Relaxed structures: Hg4Se3S

The Se and S atoms of Hg4Se3S were arranged in different patterns on the sites that they share. All patterns used one cell of 16 atoms with 8 of these sites, and the atoms and the lattice relaxed.

Hg4Se3S (P-1), relaxed in rev-vdW-DF2 (VASP):
{"group": "P-1", "cell": {"a": 7.812, "b": 7.829, "c": 8.684, "alpha": 106.31, "beta": 106.49, "gamma": 111.71}, "sites": [["Hg", "2i", 0.0492, 0.7973, 0.613], ["Hg", "2i", 0.1891, 0.4426, 0.8955], ["Hg", "2i", 0.3085, 0.058, 0.1141], ["Hg", "2i", 0.4388, 0.6909, 0.3819], ["S", "2i", 0.1314, 0.3891, 0.1433], ["Se", "2i", 0.2379, 0.9946, 0.3655], ["Se", "2i", 0.2644, 0.5198, 0.6496], ["Se", "2i", 0.3669, 0.1241, 0.8591]]}

Hg4Se3S (Cm), relaxed in r2SCAN+D3(BJ) (VASP):
{"group": "Cm", "cell": {"a": 8.835, "b": 13.1, "c": 8.62, "beta": 120.68}, "sites": [["Hg", "2a", 0.1895, 0.5, 0.4015], ["Hg", "2a", 0.1924, 0, 0.3839], ["Hg", "2a", 0.4459, 0.5, 0.8935], ["Hg", "2a", 0.4504, 0, 0.8918], ["Hg", "4b", 0.0552, 0.2499, 0.6077], ["Hg", "4b", 0.2962, 0.2473, 0.1076], ["S", "2a", 0.1457, 0.5, 0.6546], ["S", "2a", 0.245, 0, 0.1387], ["Se", "2a", 0.1366, 0, 0.6404], ["Se", "2a", 0.2592, 0.5, 0.1536], ["Se", "4b", 0.1121, 0.2555, 0.3519], ["Se", "4b", 0.4839, 0.2504, 0.8528]]}

Hg4Se3S (Cm), relaxed in rev-vdW-DF2 (VASP):
{"group": "Cm", "cell": {"a": 8.796, "b": 12.953, "c": 8.684, "beta": 120.27}, "sites": [["Hg", "2a", 0.1869, 0.5, 0.3969], ["Hg", "2a", 0.1906, 0, 0.3791], ["Hg", "2a", 0.4441, 0.5, 0.8899], ["Hg", "2a", 0.4473, 0, 0.8862], ["Hg", "4b", 0.057, 0.2499, 0.6122], ["Hg", "4b", 0.299, 0.2489, 0.112], ["S", "2a", 0.1399, 0.5, 0.6512], ["S", "2a", 0.2475, 0, 0.1343], ["Se", "2a", 0.1285, 0, 0.6343], ["Se", "2a", 0.2613, 0.5, 0.1483], ["Se", "4b", 0.1196, 0.2564, 0.3568], ["Se", "4b", 0.4813, 0.2499, 0.8578]]}

Hg4Se3S (Cc), relaxed in rev-vdW-DF2 (VASP):
{"group": "Cc", "cell": {"a": 8.491, "b": 15.16, "c": 7.847, "beta": 122.63}, "sites": [["Hg", "4a", 0.3733, 0.0633, 0.7858], ["Hg", "4a", 0.3849, 0.4407, 0.2807], ["Hg", "4a", 0.395, 0.3177, 0.7687], ["Hg", "4a", 0.4058, 0.1889, 0.2951], ["S", "4a", 0.047, 0.0556, 0.2152], ["Se", "4a", 0.0474, 0.4437, 0.7173], ["Se", "4a", 0.1567, 0.1971, 0.7062], ["Se", "4a", 0.1697, 0.3109, 0.2309]]}
